Relaxed structures: Sr2Pt3PdAl4

One point defect at a time was put into Sr2Pt3PdAl4: Pt-on-Al antisite (site 1 of 3); Pt-on-Al antisite (site 2 of 3); Sr vacancy. The perfect cell has 30 atoms. Its lattice was held, and the atoms relaxed.

A neutral Pt-on-Al antisite (site 1 of 3) in Sr2Pt3PdAl4 (P-4m2), 30-atom cell, relaxed in r2SCAN:
{"group": "C222", "cell": {"a": 6.254, "b": 18.763, "c": 10.095}, "sites": [["Al", "2c", 0, 0.5, 0.5], ["Al", "4h", 0, 0.1638, 0.5], ["Al", "4h", 0, 0.3324, 0.5], ["Al", "4k", 0.25, 0.25, 0.8783], ["Al", "8l", 0.246, 0.4157, 0.1175], ["Pd", "2b", 0, 0.5, 0], ["Pd", "4g", 0, 0.167, 0], ["Pt", "2a", 0, 0, 0], ["Pt", "2d", 0, 0, 0.5], ["Pt", "4g", 0, 0.3316, 0], ["Pt", "4k", 0.25, 0.25, 0.6266], ["Pt", "8l", 0.2342, 0.4125, 0.367], ["Sr", "4k", 0.25, 0.25, 0.246], ["Sr", "8l", 0.2438, 0.0811, 0.7511]]}

A neutral Pt-on-Al antisite (site 1 of 3) in Sr2Pt3PdAl4 (P-4m2), 30-atom cell, relaxed in PBEsol:
{"group": "C222", "cell": {"a": 6.203, "b": 18.61, "c": 10.09}, "sites": [["Al", "2c", 0, 0.5, 0.5], ["Al", "4h", 0, 0.163, 0.5], ["Al", "4h", 0, 0.3324, 0.5], ["Al", "4k", 0.25, 0.25, 0.8767], ["Al", "8l", 0.2464, 0.4156, 0.1182], ["Pd", "2b", 0, 0.5, 0], ["Pd", "4g", 0, 0.1673, 0], ["Pt", "2a", 0, 0, 0], ["Pt", "2d", 0, 0, 0.5], ["Pt", "4g", 0, 0.3315, 0], ["Pt", "4k", 0.25, 0.25, 0.6267], ["Pt", "8l", 0.2347, 0.4129, 0.3661], ["Sr", "4k", 0.25, 0.25, 0.2462], ["Sr", "8l", 0.2443, 0.0811, 0.7516]]}

A neutral Pt-on-Al antisite (site 2 of 3) in Sr2Pt3PdAl4 (P-4m2), 30-atom cell, relaxed in r2SCAN:
{"group": "C222", "cell": {"a": 6.254, "b": 18.763, "c": 10.095}, "sites": [["Al", "2c", 0, 0.5, 0.5], ["Al", "4h", 0, 0.1635, 0.5], ["Al", "4h", 0, 0.3327, 0.5], ["Al", "4k", 0.25, 0.25, 0.1224], ["Al", "8l", 0.2458, 0.4153, 0.8826], ["Pd", "2a", 0, 0, 0], ["Pd", "4g", 0, 0.3311, 0], ["Pt", "2b", 0, 0.5, 0], ["Pt", "2d", 0, 0, 0.5], ["Pt", "4g", 0, 0.1674, 0], ["Pt", "4k", 0.25, 0.25, 0.3739], ["Pt", "8l", 0.2346, 0.4126, 0.6335], ["Sr", "4k", 0.25, 0.25, 0.7535], ["Sr", "8l", 0.2444, 0.0811, 0.2485]]}

A neutral Pt-on-Al antisite (site 2 of 3) in Sr2Pt3PdAl4 (P-4m2), 30-atom cell, relaxed in PBEsol:
{"group": "C222", "cell": {"a": 6.203, "b": 18.61, "c": 10.09}, "sites": [["Al", "2c", 0, 0.5, 0.5], ["Al", "4h", 0, 0.1628, 0.5], ["Al", "4h", 0, 0.3327, 0.5], ["Al", "4k", 0.25, 0.25, 0.1241], ["Al", "8l", 0.2462, 0.4152, 0.8819], ["Pd", "2a", 0, 0, 0], ["Pd", "4g", 0, 0.3309, 0], ["Pt", "2b", 0, 0.5, 0], ["Pt", "2d", 0, 0, 0.5], ["Pt", "4g", 0, 0.1677, 0], ["Pt", "4k", 0.25, 0.25, 0.374], ["Pt", "8l", 0.235, 0.413, 0.6344], ["Sr", "4k", 0.25, 0.25, 0.7531], ["Sr", "8l", 0.2448, 0.081, 0.2481]]}

A neutral Sr vacancy in Sr2Pt3PdAl4 (P-4m2), 30-atom cell, relaxed in r2SCAN:
29
Lattice="-4.4225 -4.4225 0 -8.845 4.4225 0 0 0 -10.0954" pbc="T T T"
Pt -6.634 -2.211 -10.077
Pd -13.231 -0.015 -10.058
Pd -8.882 0.015 -10.058
Pd -4.422 0 -10.067
Pt -11.061 2.177 -10.089
Pt -6.629 2.246 -10.089
Al -2.155 -0.061 -8.876
Al -6.69 0.061 -8.876
Al -11.056 0 -8.803
Sr -4.427 -2.208 -7.63
Sr -4.418 2.208 -7.63
Pt -11.056 0 -6.315
Pt -6.606 -0.028 -6.346
Pt -2.239 0.028 -6.346
Al -8.83 0.081 -5.124
Al -10.976 2.226 -5.126
Al -6.714 2.197 -5.126
Al -8.86 4.341 -5.124
Al -6.634 -2.211 -5.032
Al -4.422 0 -5.033
Pt -8.874 -2.181 -3.789
Pt -4.393 -2.242 -3.789
Pt -8.845 2.211 -3.728
Sr -11.056 0 -2.493
Sr -6.634 0.005 -2.451
Sr -2.211 -0.005 -2.451
Al -8.853 -2.193 -1.198
Al -4.414 -2.229 -1.198
Al -8.845 2.211 -1.165

A neutral Sr vacancy in Sr2Pt3PdAl4 (P-4m2), 30-atom cell, relaxed in PBEsol:
29
Lattice="-4.3863 -4.3863 0 -8.7727 4.3863 0 0 0 -10.0897" pbc="T T T"
Pt -6.58 -2.193 -10.067
Pd -13.119 -0.015 -10.061
Pd -8.813 0.015 -10.061
Pd -4.386 0 -10.059
Al -2.134 -0.063 -8.865
Al -6.639 0.063 -8.865
Al -10.966 0 -8.787
Sr -4.393 -2.187 -7.63
Sr -4.38 2.187 -7.63
Pt -10.966 0 -6.314
Pt -6.55 -0.029 -6.35
Pt -2.223 0.029 -6.35
Al -8.757 0.068 -5.115
Al -10.899 2.209 -5.116
Al -6.646 2.178 -5.116
Al -8.789 4.318 -5.115
Al -6.58 -2.193 -5.025
Al -4.386 0 -5.026
Pt -8.802 -2.162 -3.776
Pt -4.357 -2.225 -3.776
Pt -8.773 2.193 -3.725
Sr -10.966 0 -2.49
Sr -6.58 0.006 -2.446
Sr -2.193 -0.006 -2.446
Al -8.778 -2.177 -1.21
Al -4.381 -2.209 -1.21
Al -8.773 2.193 -1.184
Pt -10.97 2.156 0.001
Pt -6.576 2.231 0.001
